Relaxed structures: Ga7PAs5Sb

One point defect at a time was put into Ga7PAs5Sb: P-on-As antisite (site 3 of 5); Sb interstitial. The perfect cell has 42 atoms. Its lattice was held, and the atoms relaxed.

Ga7PAs5Sb (Cm), relaxed in r2SCAN (VASP):
{"group": "Cm", "cell": {"a": 6.986, "b": 4.034, "c": 23.182, "beta": 95.77}, "sites": [["As", "2a", 0.0345, 0, 0.1031], ["As", "2a", 0.1095, 0.5, 0.8278], ["As", "2a", 0.2492, 0.5, 0.2445], ["As", "2a", 0.3954, 0.5, 0.6865], ["As", "2a", 0.4627, 0, 0.386], ["Ga", "2a", 0.0738, 0.5, 0.7214], ["Ga", "2a", 0.1411, 0, 0.4213], ["Ga", "2a", 0.2129, 0.5, 0.1381], ["Ga", "2a", 0.2879, 0, 0.8629], ["Ga", "2a", 0.3583, 0.5, 0.5807], ["Ga", "2a", 0.4277, 0, 0.2796], ["Ga", "2a", 0.4985, 0.5, 0.9966], ["P", "2a", 0.3215, 0, 0.9654], ["Sb", "2a", 0.1769, 0, 0.5359]]}

Ga7PAs5Sb (Cm), relaxed in PBEsol (VASP):
{"group": "Cm", "cell": {"a": 6.976, "b": 4.028, "c": 23.153, "beta": 95.76}, "sites": [["As", "2a", 0.0341, 0, 0.103], ["As", "2a", 0.1097, 0.5, 0.8282], ["As", "2a", 0.2482, 0.5, 0.2443], ["As", "2a", 0.3954, 0.5, 0.6869], ["As", "2a", 0.4618, 0, 0.3857], ["Ga", "2a", 0.0737, 0.5, 0.722], ["Ga", "2a", 0.1401, 0, 0.4205], ["Ga", "2a", 0.2124, 0.5, 0.1378], ["Ga", "2a", 0.2882, 0, 0.8635], ["Ga", "2a", 0.3606, 0.5, 0.5815], ["Ga", "2a", 0.4266, 0, 0.2791], ["Ga", "2a", 0.4989, 0.5, 0.9965], ["P", "2a", 0.322, 0, 0.9658], ["Sb", "2a", 0.1784, 0, 0.5351]]}

A neutral P-on-As antisite (site 3 of 5) in Ga7PAs5Sb (Cm), 42-atom cell, relaxed in r2SCAN (VASP):
42
Lattice="0 6.9864 0 6.0504 -3.4932 0 -2.0168 -1.1644 -23.0649" pbc="T T T"
Ga 2.015 -1.164 -22.997
Ga -0.003 2.327 -22.998
Ga 4.033 2.327 -22.997
P -0.002 -0.001 -22.271
P 4.032 -0.002 -22.271
P 2.015 3.492 -22.275
Ga 0 0.001 -19.904
Ga 4.034 -0.001 -19.904
Ga 2.018 3.494 -19.907
As 4.033 -2.329 -19.086
As 2.017 1.165 -19.091
As 0 4.657 -19.091
Ga 4.024 -2.334 -16.627
Ga 2.009 1.16 -16.634
Ga -0.008 4.653 -16.634
As 2.006 -1.167 -15.82
As -0.006 2.326 -15.822
As 4.026 2.321 -15.82
Ga 2.007 -1.168 -13.376
Ga -0.005 2.326 -13.379
Ga 4.025 2.322 -13.376
Sb -0.012 0 -12.338
Sb 4.027 -0.011 -12.338
Sb 2.015 3.492 -12.336
Ga 4.044 -0.054 -9.69
Ga -0.042 0.036 -9.69
Ga 2.079 3.529 -9.688
P 4.043 -2.323 -8.897
As 2.026 1.169 -8.905
As 0.009 4.663 -8.905
Ga 4.039 -2.326 -6.511
Ga 2.022 1.167 -6.454
Ga 0.005 4.66 -6.454
As 2.029 -1.166 -5.661
As -0.003 2.327 -5.66
As 4.038 2.34 -5.661
Ga 2.027 -1.167 -3.204
Ga -0.004 2.326 -3.203
Ga 4.037 2.339 -3.204
As 0.007 -0.001 -2.393
As 4.036 0.006 -2.393
As 2.015 3.492 -2.393

A neutral P-on-As antisite (site 3 of 5) in Ga7PAs5Sb (Cm), 42-atom cell, relaxed in PBEsol (VASP):
42
Lattice="0 6.9759 0 6.0413 -3.488 0 -2.0138 -1.1627 -23.036" pbc="T T T"
Ga 2.013 -1.161 -22.964
Ga -0.001 2.325 -22.964
Ga 4.029 2.324 -22.964
P 2.014 3.488 -22.253
P -0.001 0 -22.249
P 4.027 -0.001 -22.249
Ga 0 0.001 -19.89
Ga 4.029 0 -19.89
Ga 2.016 3.489 -19.893
As 4.028 -2.325 -19.07
As 2.015 1.164 -19.076
As 0.001 4.651 -19.076
Ga 4.026 -2.326 -16.618
Ga 2.013 1.162 -16.627
Ga -0.001 4.65 -16.627
As 2.009 -1.161 -15.811
As 0.002 2.326 -15.811
As 4.027 2.321 -15.811
Ga 2.011 -1.161 -13.378
Ga 0.003 2.327 -13.378
Ga 4.028 2.322 -13.378
Sb -0.007 0.004 -12.305
Sb 4.027 -0.007 -12.305
Sb 2.02 3.492 -12.305
Ga 4.028 -0.063 -9.655
Ga -0.055 0.032 -9.655
Ga 2.07 3.52 -9.656
P 4.028 -2.325 -8.881
As 2.014 1.163 -8.89
As 0 4.651 -8.89
Ga 4.029 -2.324 -6.498
Ga 2.015 1.164 -6.439
Ga 0.002 4.651 -6.439
As 2.023 -1.167 -5.65
As -0.007 2.321 -5.65
As 4.029 2.335 -5.65
Ga 2.019 -1.167 -3.194
Ga -0.008 2.321 -3.194
Ga 4.026 2.332 -3.194
As 0.003 -0.003 -2.386
As 4.026 0.004 -2.386
As 2.008 3.485 -2.386

A neutral Sb interstitial in Ga7PAs5Sb (Cm), 42-atom cell, relaxed in r2SCAN (VASP):
43
Lattice="0 6.9864 0 6.0504 -3.4932 0 -2.0168 -1.1644 -23.0649" pbc="T T T"
Ga -1.996 -1.12 -22.985
Ga 2.031 -1.129 -22.976
Ga 0.012 2.371 -22.981
P 0.03 0.043 -22.303
P 4.05 0.047 -22.309
P 2.036 3.52 -22.304
Ga 0.089 0.032 -19.97
Ga 4.085 0.048 -19.978
Ga 2.074 3.496 -19.971
As 4.102 -2.303 -19.281
As 0.074 4.687 -19.228
As 2.091 1.186 -19.125
Ga 4.094 -2.228 -16.895
Ga 0.128 4.713 -16.82
Ga 2.151 1.143 -16.669
As 0.09 2.363 -16.054
As 4.153 2.421 -15.984
As 2.112 -1.179 -15.863
Ga 3.359 -2.413 -13.961
Ga -1.011 5.121 -13.79
Ga -0.513 2.518 -13.686
Sb 0.391 0.235 -12.353
Sb 1.374 3.913 -12.159
Sb 3.178 -0.319 -11.959
Sb 3.752 2.455 -11.586
Ga -0.127 0.103 -9.639
Ga 3.855 0.038 -9.395
Ga 1.863 3.605 -9.427
As 3.934 -2.284 -8.674
As 1.852 1.258 -8.684
As -0.165 4.772 -8.733
Ga 3.963 -2.285 -6.257
Ga 1.916 1.242 -6.268
Ga -0.096 4.747 -6.301
As 1.94 -1.1 -5.534
As -0.086 2.415 -5.517
As 3.946 2.384 -5.492
Ga 1.985 -1.106 -3.111
Ga -0.033 2.396 -3.1
Ga 4.003 2.382 -3.079
As 4.004 0.05 -2.33
As -0.021 0.062 -2.343
As 1.988 3.553 -2.336

A neutral Sb interstitial in Ga7PAs5Sb (Cm), 42-atom cell, relaxed in PBEsol (VASP):
43
Lattice="0 6.9759 0 6.0413 -3.488 0 -2.0138 -1.1627 -23.036" pbc="T T T"
Ga 4.016 -4.591 -22.943
Ga 1.996 -1.116 -22.932
Ga -0.023 2.382 -22.937
P -0.004 0.059 -22.27
P 4.006 0.064 -22.278
P 1.998 3.527 -22.271
Ga 0.048 0.059 -19.936
Ga 4.025 0.075 -19.947
Ga 2.024 3.511 -19.937
As 4.046 -2.271 -19.243
As 0.023 4.704 -19.19
As 2.038 1.209 -19.064
Ga 3.961 -2.168 -16.852
Ga 0.104 4.761 -16.779
Ga 2.052 1.124 -16.601
As -0.006 2.398 -16.021
As 4.058 2.442 -15.956
As 2.025 -1.159 -15.673
Ga 3.53 -2.671 -13.954
Ga -0.884 5.104 -13.809
Ga -0.387 2.45 -13.608
Sb 0.497 0.173 -12.363
Sb 3.37 -0.301 -12.118
Sb 1.421 3.989 -12.141
Sb 3.832 2.498 -11.502
Ga -0.09 0.078 -9.636
Ga 3.901 0.015 -9.478
Ga 1.87 3.576 -9.427
As 3.947 -2.29 -8.704
As 1.898 1.224 -8.723
As -0.147 4.747 -8.733
Ga 3.966 -2.28 -6.275
Ga 1.933 1.227 -6.29
Ga -0.092 4.73 -6.295
As 1.943 -1.104 -5.539
As -0.072 2.398 -5.529
As 3.944 2.381 -5.494
Ga 1.968 -1.104 -3.11
Ga -0.045 2.39 -3.103
Ga 3.98 2.381 -3.073
As -0.037 0.064 -2.337
As 3.984 0.05 -2.325
As 1.967 3.551 -2.328
